Relaxed structures: VSn2

Films of VSn2 with (010) faces were cut to different thicknesses. Each has the bulk's composition, and bare surfaces. The in-plane lattice was held at the bulk's, and all atoms relaxed.

VSn2 (Fddd), relaxed in PBE (our DFT code):
{"group": "Fddd", "origin": 2, "cell": {"a": 5.522, "b": 9.502, "c": 18.772}, "sites": [["Sn", "16f", 0.125, 0.291, 0.125], ["Sn", "16g", 0.125, 0.125, 0.5412], ["V", "16g", 0.125, 0.125, 0.2525]]}

VSn2 (Fddd), relaxed in PBEsol (CP2K):
{"group": "Fddd", "origin": 2, "cell": {"a": 5.527, "b": 9.502, "c": 18.818}, "sites": [["Sn", "16f", 0.125, 0.2909, 0.625], ["Sn", "16g", 0.125, 0.125, 0.0411], ["V", "16g", 0.125, 0.125, 0.4976]]}

The (010) surface of VSn2 (Fddd), 4.7 Å film, relaxed in PBE (our DFT code):
12
Lattice="9.7846 0.002 0 -1.559 5.297 0 0 0 16.9586" pbc="T T F"
Sn -0.78 2.648 6.885
Sn 2.409 2.283 7.138
Sn 5.816 3.016 7.138
V 7.318 0.52 7.5
V 0.908 4.779 7.5
Sn 0 0 8.491
Sn 4.892 0.001 8.468
V 2.426 0.519 9.458
V 5.8 4.78 9.458
Sn 7.301 2.284 9.821
Sn 0.924 3.015 9.821
Sn 4.113 2.649 10.073

The (010) surface of VSn2 (Fddd), 4.7 Å film, relaxed in r2SCAN (our DFT code):
12
Lattice="9.7092 -0.0094 0 -1.5532 5.277 0 0 0 16.9586" pbc="T T F"
Sn -0.777 2.638 6.881
Sn 2.39 2.263 7.153
Sn 5.766 3.005 7.153
V 7.254 0.521 7.502
V 0.902 4.747 7.502
Sn 0 0 8.454
Sn 4.855 -0.005 8.505
V 2.399 0.526 9.457
V 5.757 4.742 9.457
Sn 7.245 2.258 9.805
Sn 0.911 3.009 9.805
Sn 4.078 2.634 10.077

The (010) surface of VSn2 (Fddd), 4.7 Å film, relaxed in PBEsol (CP2K):
12
Lattice="9.8057 0.0054 0 -1.5605 5.3021 0 0 0 16.9586" pbc="T T F"
Sn -0.78 2.651 6.865
Sn 2.423 2.288 7.119
Sn 5.822 3.019 7.119
V 7.34 0.515 7.522
V 0.905 4.793 7.522
Sn 0 0 8.505
Sn 4.903 0.003 8.454
V 2.437 0.512 9.437
V 5.808 4.795 9.437
Sn 7.326 2.291 9.839
Sn 0.919 3.016 9.839
Sn 4.123 2.654 10.094

The (010) surface of VSn2 (Fddd), 7.1 Å film, relaxed in PBE (our DFT code):
18
Lattice="9.7846 0.002 0 -1.559 5.297 0 0 0 19.3293" pbc="T T F"
Sn -0.78 2.648 6.616
Sn 2.408 2.158 7.102
Sn 5.818 3.141 7.102
V 7.241 0.62 7.468
V 0.985 4.678 7.468
Sn 0 0 7.983
Sn 4.892 0.001 8.719
V 2.334 0.687 9.665
Sn 7.361 2.167 9.665
Sn 0.864 3.132 9.665
V 5.892 4.612 9.665
Sn 4.113 2.649 10.61
Sn 0 0 11.346
V 1.803 1.898 11.861
V 6.422 3.401 11.861
Sn 6.591 0.511 12.228
Sn 1.634 4.788 12.228
Sn -0.78 2.648 12.714

The (010) surface of VSn2 (Fddd), 7.1 Å film, relaxed in r2SCAN (our DFT code):
18
Lattice="9.7092 -0.0094 0 -1.5532 5.277 0 0 0 19.3293" pbc="T T F"
Sn -0.777 2.638 6.646
Sn 2.355 2.118 7.111
Sn 5.801 3.149 7.111
V 7.182 0.622 7.472
V 0.974 4.646 7.472
Sn 0 0 8.002
Sn 4.855 -0.005 8.711
V 2.322 0.684 9.665
Sn 7.242 2.131 9.665
Sn 0.914 3.136 9.665
V 5.834 4.584 9.665
Sn 4.078 2.634 10.619
Sn 0 0 11.327
V 1.782 1.9 11.857
V 6.374 3.368 11.857
Sn 6.582 0.496 12.219
Sn 1.574 4.772 12.219
Sn -0.777 2.638 12.684

The (010) surface of VSn2 (Fddd), 7.1 Å film, relaxed in PBEsol (CP2K):
18
Lattice="9.8057 0.0054 0 -1.5605 5.3021 0 0 0 19.3293" pbc="T T F"
Sn -0.78 2.651 6.598
Sn 2.445 2.186 7.104
Sn 5.8 3.121 7.104
V 7.267 0.61 7.494
V 0.978 4.698 7.494
Sn 0 0 7.99
Sn 4.903 0.003 8.712
V 2.342 0.689 9.665
Sn 7.399 2.178 9.665
Sn 0.846 3.13 9.665
V 5.903 4.618 9.665
Sn 4.123 2.654 10.618
Sn 0 0 11.339
V 1.806 1.883 11.836
V 6.439 3.424 11.836
Sn 6.566 0.518 12.225
Sn 1.679 4.789 12.225
Sn -0.78 2.651 12.732

The (010) surface of VSn2 (Fddd), 9.5 Å film, relaxed in PBE (our DFT code):
24
Lattice="9.7846 0.002 0 -1.559 5.297 0 0 0 21.7001" pbc="T T F"
Sn -0.78 2.648 6.655
Sn 2.401 2.171 7.122
Sn 5.825 3.128 7.122
V 7.238 0.606 7.484
V 0.987 4.693 7.484
Sn 0 0 8.066
Sn 4.892 0.001 8.677
V 2.345 0.584 9.591
V 5.88 4.715 9.591
Sn 7.41 2.259 9.668
Sn 0.816 3.04 9.668
Sn 4.113 2.649 10.381
Sn 0 0 11.319
Sn 6.488 0.393 12.032
Sn 1.738 4.906 12.032
V 1.767 2.066 12.109
V 6.458 3.233 12.109
Sn -0.78 2.648 13.023
Sn 4.113 2.649 13.634
V 6.659 2.045 14.216
V 1.567 3.253 14.216
Sn 1.712 0.478 14.578
Sn 6.514 4.821 14.578
Sn 4.892 0.001 15.045

The (010) surface of VSn2 (Fddd), 9.5 Å film, relaxed in r2SCAN (our DFT code):
24
Lattice="9.7092 -0.0094 0 -1.5532 5.277 0 0 0 21.7001" pbc="T T F"
Sn -0.777 2.638 6.696
Sn 2.356 2.13 7.153
Sn 5.8 3.137 7.153
V 7.178 0.611 7.499
V 0.978 4.657 7.499
Sn 0 0 8.085
Sn 4.855 -0.005 8.685
V 2.329 0.587 9.612
V 5.827 4.681 9.612
Sn 7.337 2.23 9.674
Sn 0.819 3.037 9.674
Sn 4.078 2.634 10.387
Sn 0 0 11.313
Sn 6.45 0.394 12.026
Sn 1.706 4.874 12.026
V 1.749 2.047 12.088
V 6.407 3.22 12.088
Sn -0.777 2.638 13.015
Sn 4.078 2.634 13.615
V 6.609 2.014 14.201
V 1.547 3.254 14.201
Sn 1.722 0.504 14.547
Sn 6.434 4.764 14.547
Sn 4.855 -0.005 15.004

The (010) surface of VSn2 (Fddd), 9.5 Å film, relaxed in PBEsol (CP2K):
24
Lattice="9.8057 0.0054 0 -1.5605 5.3021 0 0 0 21.7001" pbc="T T F"
Sn -0.78 2.651 6.633
Sn 2.429 2.192 7.109
Sn 5.816 3.116 7.109
V 7.26 0.593 7.504
V 0.985 4.714 7.504
Sn 0 0 8.067
Sn 4.903 0.003 8.673
V 2.35 0.582 9.575
V 5.895 4.726 9.575
Sn 7.43 2.27 9.673
Sn 0.815 3.038 9.673
Sn 4.123 2.654 10.389
Sn 0 0 11.311
Sn 6.498 0.389 12.027
Sn 1.747 4.918 12.027
V 1.772 2.072 12.125
V 6.473 3.236 12.125
Sn -0.78 2.651 13.027
Sn 4.123 2.654 13.633
V 6.668 2.066 14.197
V 1.577 3.242 14.197
Sn 1.693 0.462 14.591
Sn 6.552 4.845 14.591
Sn 4.903 0.003 15.067
